Cubic TiRuFeGe from first principles

The starting structure is a calculated one from the Open Quantum Materials Database.

We optimised the atoms and lattice with plane-wave r2SCAN in VASP, keeping the symmetry. We then ran the hybrid HSE06 (VASP) on the result. For comparison we relaxed it with PBEsol (GPAW).

Computing times, on virtual CPUs of a shared Intel Xeon server
Method | k-points | One run
r2SCAN (VASP) | 11×11×11 | not given
PBEsol (GPAW) | 11×11×11 | 35 s on 2 CPUs
SCAN+rVV10 (VASP) | 11×11×11 | not given
r2SCAN+rVV10 (VASP) | 11×11×11 | not given
PBE0 (VASP) | 6×6×6 | not given
HSE06 (VASP) | 6×6×6 | not given
RPA@r2SCAN (VASP) | n/a | not given
One run is the wall time to compute the 4-atom cell from scratch, at fixed geometry with those k-points, plus any analysis of its bands, orbitals and charges, which differs between methods. The RPA's time for a cell covers about twenty starts of its program, on the primitive cell and several k-meshes, which count as one run.

The properties listed below are for a state with no moment on Fe. Optical values are for the mean permittivity over polarisations, from direct transitions, broadened by 0.1 eV or more, and lack excitons, local fields and phonons. They have a k-mesh of their own (22×22×22), which can leave them a few per cent off. For HSE06 they come from the transitions of r2SCAN, all moved by the difference between the direct gaps, which can jump by a few tenths of an eV where that gap changes its k-point or its bands. The onset of absorption is not the band gap. In tests on known crystals, it was typically 23% too low in PBEsol and 8% too low in r2SCAN, but 9% too high with the hybrid HSE06.

The crystal is cubic (F-43m). Its primitive cell in extended XYZ format, in Å:
4
Lattice="0 2.9562 2.9562 2.9562 0 2.9562 2.9562 2.9562 0" pbc="T T T"
Ti 0 0 0
Fe 4.434 4.434 4.434
Ge 2.956 2.956 2.956
Ru 1.478 1.478 1.478

Property | r2SCAN | HSE06 | PBEsol
Band gap (eV) | 0.39 | 1.37 | 0.07
Formation energy (eV/atom) | −0.505 | n/a | −0.610
Volume per atom (Å³) | 12.92 | n/a | 12.76
Onset of strong absorption (10 per μm), in eV | 1.24 | 1.96 | 0.94
Reflectance at 589 nm (%) | 56.4 | 47.7 | 55.1
Refractive index at 589 nm | 6.14 | 5.41 | 5.23

In r2SCAN the gap is nearly direct; the valence edge is mainly Fe d and Ti d; the conduction edge is mainly Fe d and Ru d. In VASP, PBEsol gives a refractive index at 589 nm of 5.69 (while in GPAW it gives 5.23). PBE0 typically makes a semiconductor's gap 0.5 eV too wide. The hybrid PBE0 in the program VASP disagrees on the band gap, giving 2.02 eV.

At 0 K, PBEsol finds no imaginary vibration at the zone centre. The RPA's numerical error is about 5 meV per atom in a crystal with a clear gap and 15 in one without, or at times three times that, so it doesn't resolve smaller differences. Its formation energies count from magnetic elements whose own energies can be 0.1 to 0.2 eV per atom off. In RPA@r2SCAN (VASP), at the r2SCAN geometry, this crystal's formation energy from the elements is −0.547 eV/atom.